Relaxed structures: CsCl

In CsCl, every Cl atom was replaced by H, F, Br or I. Each began in the structure of CsCl, and the atoms and the lattice relaxed within its symmetry.

CsH (Pm-3m), relaxed in PBEsol (Quantum ESPRESSO):
{"group": "Pm-3m", "cell": {"a": 3.722}, "sites": [["Cs", "1a", 0, 0, 0], ["H", "1b", 0.5, 0.5, 0.5]]}
